Relaxed structures: Ti2VMo2

Hydrostatic pressure was applied to Ti2VMo2. The atoms and the lattice relaxed at each pressure.

Ti2VMo2 (R-3m), relaxed in PBEsol:
{"group": "R-3m", "cell": {"a": 4.38, "c": 13.514}, "sites": [["Mo", "6c", 0, 0, 0.4038], ["Ti", "6c", 0, 0, 0.2069], ["V", "3a", 0, 0, 0]]}

Ti2VMo2 (R-3m), at 2 GPa, relaxed in r2SCAN:
{"group": "R-3m", "cell": {"a": 4.408, "c": 13.569}, "sites": [["Mo", "6c", 0, 0, 0.4045], ["Ti", "6c", 0, 0, 0.2076], ["V", "3a", 0, 0, 0]]}

Ti2VMo2 (R-3m), at 2 GPa, relaxed in PBEsol:
{"group": "R-3m", "cell": {"a": 4.364, "c": 13.468}, "sites": [["Mo", "6c", 0, 0, 0.4036], ["Ti", "6c", 0, 0, 0.2067], ["V", "3a", 0, 0, 0]]}

Ti2VMo2 (R-3m), at 4 GPa, relaxed in r2SCAN:
{"group": "R-3m", "cell": {"a": 4.391, "c": 13.527}, "sites": [["Mo", "6c", 0, 0, 0.4043], ["Ti", "6c", 0, 0, 0.2074], ["V", "3a", 0, 0, 0]]}

Ti2VMo2 (R-3m), at 4 GPa, relaxed in PBEsol:
{"group": "R-3m", "cell": {"a": 4.348, "c": 13.427}, "sites": [["Mo", "6c", 0, 0, 0.4035], ["Ti", "6c", 0, 0, 0.2065], ["V", "3a", 0, 0, 0]]}

Ti2VMo2 (R-3m), at 6 GPa, relaxed in r2SCAN:
{"group": "R-3m", "cell": {"a": 4.375, "c": 13.484}, "sites": [["Mo", "6c", 0, 0, 0.4041], ["Ti", "6c", 0, 0, 0.2072], ["V", "3a", 0, 0, 0]]}

Ti2VMo2 (R-3m), at 6 GPa, relaxed in PBEsol:
{"group": "R-3m", "cell": {"a": 4.334, "c": 13.386}, "sites": [["Mo", "6c", 0, 0, 0.4033], ["Ti", "6c", 0, 0, 0.2063], ["V", "3a", 0, 0, 0]]}
